Relaxed structures: SnGe4

Hydrostatic pressure was applied to SnGe4. The atoms and the lattice relaxed at each pressure.

SnGe4 (R3m), relaxed in SOGGA (VASP):
{"group": "R3m", "cell": {"a": 4.122, "c": 50.564}, "sites": [["Ge", "3a", 0, 0, 0.0031], ["Ge", "3a", 0, 0, 0.1454], ["Ge", "3a", 0, 0, 0.3515], ["Ge", "3a", 0, 0, 0.4], ["Ge", "3a", 0, 0, 0.5503], ["Ge", "3a", 0, 0, 0.7484], ["Ge", "3a", 0, 0, 0.797], ["Ge", "3a", 0, 0, 0.9548], ["Sn", "3a", 0, 0, 0.1975], ["Sn", "3a", 0, 0, 0.602]]}

SnGe4 (R3m), relaxed in BLYP (VASP):
{"group": "R3m", "cell": {"a": 4.315, "c": 52.93}, "sites": [["Ge", "3a", 0, 0, 0.0027], ["Ge", "3a", 0, 0, 0.1457], ["Ge", "3a", 0, 0, 0.3514], ["Ge", "3a", 0, 0, 0.3999], ["Ge", "3a", 0, 0, 0.5503], ["Ge", "3a", 0, 0, 0.7486], ["Ge", "3a", 0, 0, 0.7971], ["Ge", "3a", 0, 0, 0.9545], ["Sn", "3a", 0, 0, 0.1978], ["Sn", "3a", 0, 0, 0.602]]}

SnGe4 (R3m), relaxed in LDA (CP2K):
{"group": "R3m", "cell": {"a": 4.081, "c": 49.967}, "sites": [["Ge", "3a", 0, 0, 0.0028], ["Ge", "3a", 0, 0, 0.1457], ["Ge", "3a", 0, 0, 0.3514], ["Ge", "3a", 0, 0, 0.4], ["Ge", "3a", 0, 0, 0.5502], ["Ge", "3a", 0, 0, 0.7485], ["Ge", "3a", 0, 0, 0.7971], ["Ge", "3a", 0, 0, 0.9544], ["Sn", "3a", 0, 0, 0.1979], ["Sn", "3a", 0, 0, 0.6021]]}

SnGe4 (R3m), at 1.5 GPa, relaxed in r2SCAN (our DFT code):
{"group": "R3m", "cell": {"a": 4.115, "c": 50.463}, "sites": [["Ge", "3a", 0, 0, 0.0453], ["Ge", "3a", 0, 0, 0.2031], ["Ge", "3a", 0, 0, 0.2516], ["Ge", "3a", 0, 0, 0.4497], ["Ge", "3a", 0, 0, 0.6], ["Ge", "3a", 0, 0, 0.6485], ["Ge", "3a", 0, 0, 0.8545], ["Ge", "3a", 0, 0, 0.997], ["Sn", "3a", 0, 0, 0.3979], ["Sn", "3a", 0, 0, 0.8023]]}

SnGe4 (R3m), at 1.5 GPa, relaxed in PBEsol (our DFT code):
{"group": "R3m", "cell": {"a": 4.109, "c": 50.408}, "sites": [["Ge", "3a", 0, 0, 0.0031], ["Ge", "3a", 0, 0, 0.1454], ["Ge", "3a", 0, 0, 0.3515], ["Ge", "3a", 0, 0, 0.4], ["Ge", "3a", 0, 0, 0.5503], ["Ge", "3a", 0, 0, 0.7484], ["Ge", "3a", 0, 0, 0.797], ["Ge", "3a", 0, 0, 0.9548], ["Sn", "3a", 0, 0, 0.1975], ["Sn", "3a", 0, 0, 0.602]]}

SnGe4 (R3m), at 1.5 GPa, relaxed in BLYP (VASP):
{"group": "R3m", "cell": {"a": 4.267, "c": 52.339}, "sites": [["Ge", "3a", 0, 0, 0.0028], ["Ge", "3a", 0, 0, 0.1457], ["Ge", "3a", 0, 0, 0.3514], ["Ge", "3a", 0, 0, 0.3999], ["Ge", "3a", 0, 0, 0.5503], ["Ge", "3a", 0, 0, 0.7485], ["Ge", "3a", 0, 0, 0.7971], ["Ge", "3a", 0, 0, 0.9545], ["Sn", "3a", 0, 0, 0.1978], ["Sn", "3a", 0, 0, 0.602]]}

SnGe4 (R3m), at 1.5 GPa, relaxed in HSE06 (our DFT code):
{"group": "R3m", "cell": {"a": 4.119, "c": 50.518}, "sites": [["Ge", "3a", 0, 0, 0.0455], ["Ge", "3a", 0, 0, 0.203], ["Ge", "3a", 0, 0, 0.2515], ["Ge", "3a", 0, 0, 0.4497], ["Ge", "3a", 0, 0, 0.6], ["Ge", "3a", 0, 0, 0.6486], ["Ge", "3a", 0, 0, 0.8543], ["Ge", "3a", 0, 0, 0.9971], ["Sn", "3a", 0, 0, 0.398], ["Sn", "3a", 0, 0, 0.8023]]}

SnGe4 (R3m), at 1.5 GPa, relaxed in LDA (CP2K):
{"group": "R3m", "cell": {"a": 4.05, "c": 49.608}, "sites": [["Ge", "3a", 0, 0, 0.0456], ["Ge", "3a", 0, 0, 0.2029], ["Ge", "3a", 0, 0, 0.2515], ["Ge", "3a", 0, 0, 0.4498], ["Ge", "3a", 0, 0, 0.6], ["Ge", "3a", 0, 0, 0.6486], ["Ge", "3a", 0, 0, 0.8543], ["Ge", "3a", 0, 0, 0.9972], ["Sn", "3a", 0, 0, 0.398], ["Sn", "3a", 0, 0, 0.8022]]}

SnGe4 (R3m), at 3 GPa, relaxed in r2SCAN (our DFT code):
{"group": "R3m", "cell": {"a": 4.086, "c": 50.133}, "sites": [["Ge", "3a", 0, 0, 0.003], ["Ge", "3a", 0, 0, 0.1455], ["Ge", "3a", 0, 0, 0.3515], ["Ge", "3a", 0, 0, 0.4], ["Ge", "3a", 0, 0, 0.5503], ["Ge", "3a", 0, 0, 0.7484], ["Ge", "3a", 0, 0, 0.7969], ["Ge", "3a", 0, 0, 0.9547], ["Sn", "3a", 0, 0, 0.1976], ["Sn", "3a", 0, 0, 0.6021]]}

SnGe4 (R3m), at 3 GPa, relaxed in PBEsol (our DFT code):
{"group": "R3m", "cell": {"a": 4.08, "c": 50.058}, "sites": [["Ge", "3a", 0, 0, 0.0032], ["Ge", "3a", 0, 0, 0.1453], ["Ge", "3a", 0, 0, 0.3515], ["Ge", "3a", 0, 0, 0.4001], ["Ge", "3a", 0, 0, 0.5503], ["Ge", "3a", 0, 0, 0.7484], ["Ge", "3a", 0, 0, 0.797], ["Ge", "3a", 0, 0, 0.9548], ["Sn", "3a", 0, 0, 0.1974], ["Sn", "3a", 0, 0, 0.602]]}

SnGe4 (R3m), at 3 GPa, relaxed in BLYP (VASP):
{"group": "R3m", "cell": {"a": 4.226, "c": 51.833}, "sites": [["Ge", "3a", 0, 0, 0.0029], ["Ge", "3a", 0, 0, 0.1456], ["Ge", "3a", 0, 0, 0.3514], ["Ge", "3a", 0, 0, 0.4], ["Ge", "3a", 0, 0, 0.5503], ["Ge", "3a", 0, 0, 0.7485], ["Ge", "3a", 0, 0, 0.7971], ["Ge", "3a", 0, 0, 0.9546], ["Sn", "3a", 0, 0, 0.1977], ["Sn", "3a", 0, 0, 0.602]]}

SnGe4 (R3m), at 3 GPa, relaxed in HSE06 (our DFT code):
{"group": "R3m", "cell": {"a": 4.09, "c": 50.193}, "sites": [["Ge", "3a", 0, 0, 0.0029], ["Ge", "3a", 0, 0, 0.1456], ["Ge", "3a", 0, 0, 0.3514], ["Ge", "3a", 0, 0, 0.4], ["Ge", "3a", 0, 0, 0.5503], ["Ge", "3a", 0, 0, 0.7485], ["Ge", "3a", 0, 0, 0.797], ["Ge", "3a", 0, 0, 0.9546], ["Sn", "3a", 0, 0, 0.1977], ["Sn", "3a", 0, 0, 0.602]]}

SnGe4 (R3m), at 3 GPa, relaxed in LDA (CP2K):
{"group": "R3m", "cell": {"a": 4.022, "c": 49.288}, "sites": [["Ge", "3a", 0, 0, 0.0029], ["Ge", "3a", 0, 0, 0.1456], ["Ge", "3a", 0, 0, 0.3514], ["Ge", "3a", 0, 0, 0.4], ["Ge", "3a", 0, 0, 0.5502], ["Ge", "3a", 0, 0, 0.7485], ["Ge", "3a", 0, 0, 0.7971], ["Ge", "3a", 0, 0, 0.9545], ["Sn", "3a", 0, 0, 0.1977], ["Sn", "3a", 0, 0, 0.602]]}

SnGe4 (R3m), at 6 GPa, relaxed in r2SCAN (our DFT code):
{"group": "R3m", "cell": {"a": 4.035, "c": 49.562}, "sites": [["Ge", "3a", 0, 0, 0.0031], ["Ge", "3a", 0, 0, 0.1454], ["Ge", "3a", 0, 0, 0.3515], ["Ge", "3a", 0, 0, 0.4], ["Ge", "3a", 0, 0, 0.5504], ["Ge", "3a", 0, 0, 0.7484], ["Ge", "3a", 0, 0, 0.7969], ["Ge", "3a", 0, 0, 0.9549], ["Sn", "3a", 0, 0, 0.1974], ["Sn", "3a", 0, 0, 0.602]]}

SnGe4 (R3m), at 6 GPa, relaxed in PBEsol (our DFT code):
{"group": "R3m", "cell": {"a": 4.028, "c": 49.462}, "sites": [["Ge", "3a", 0, 0, 0.045], ["Ge", "3a", 0, 0, 0.203], ["Ge", "3a", 0, 0, 0.2516], ["Ge", "3a", 0, 0, 0.4497], ["Ge", "3a", 0, 0, 0.5999], ["Ge", "3a", 0, 0, 0.6485], ["Ge", "3a", 0, 0, 0.8548], ["Ge", "3a", 0, 0, 0.9967], ["Sn", "3a", 0, 0, 0.3981], ["Sn", "3a", 0, 0, 0.8028]]}

SnGe4 (R3m), at 6 GPa, relaxed in SOGGA (VASP):
{"group": "R3m", "cell": {"a": 4.011, "c": 49.297}, "sites": [["Ge", "3a", 0, 0, 0.0449], ["Ge", "3a", 0, 0, 0.2031], ["Ge", "3a", 0, 0, 0.2517], ["Ge", "3a", 0, 0, 0.4496], ["Ge", "3a", 0, 0, 0.5999], ["Ge", "3a", 0, 0, 0.6484], ["Ge", "3a", 0, 0, 0.8549], ["Ge", "3a", 0, 0, 0.9966], ["Sn", "3a", 0, 0, 0.3981], ["Sn", "3a", 0, 0, 0.8029]]}

SnGe4 (R3m), at 6 GPa, relaxed in BLYP (VASP):
{"group": "R3m", "cell": {"a": 4.158, "c": 51.001}, "sites": [["Ge", "3a", 0, 0, 0.0453], ["Ge", "3a", 0, 0, 0.2029], ["Ge", "3a", 0, 0, 0.2515], ["Ge", "3a", 0, 0, 0.4497], ["Ge", "3a", 0, 0, 0.6], ["Ge", "3a", 0, 0, 0.6486], ["Ge", "3a", 0, 0, 0.8545], ["Ge", "3a", 0, 0, 0.997], ["Sn", "3a", 0, 0, 0.398], ["Sn", "3a", 0, 0, 0.8024]]}

SnGe4 (R3m), at 6 GPa, relaxed in HSE06 (our DFT code):
{"group": "R3m", "cell": {"a": 4.039, "c": 49.631}, "sites": [["Ge", "3a", 0, 0, 0.0453], ["Ge", "3a", 0, 0, 0.203], ["Ge", "3a", 0, 0, 0.2516], ["Ge", "3a", 0, 0, 0.4497], ["Ge", "3a", 0, 0, 0.6], ["Ge", "3a", 0, 0, 0.6486], ["Ge", "3a", 0, 0, 0.8545], ["Ge", "3a", 0, 0, 0.997], ["Sn", "3a", 0, 0, 0.398], ["Sn", "3a", 0, 0, 0.8025]]}

SnGe4 (R3m), at 6 GPa, relaxed in LDA (CP2K):
{"group": "R3m", "cell": {"a": 3.974, "c": 48.727}, "sites": [["Ge", "3a", 0, 0, 0.0454], ["Ge", "3a", 0, 0, 0.2029], ["Ge", "3a", 0, 0, 0.2515], ["Ge", "3a", 0, 0, 0.4497], ["Ge", "3a", 0, 0, 0.5999], ["Ge", "3a", 0, 0, 0.6486], ["Ge", "3a", 0, 0, 0.8544], ["Ge", "3a", 0, 0, 0.997], ["Sn", "3a", 0, 0, 0.398], ["Sn", "3a", 0, 0, 0.8024]]}
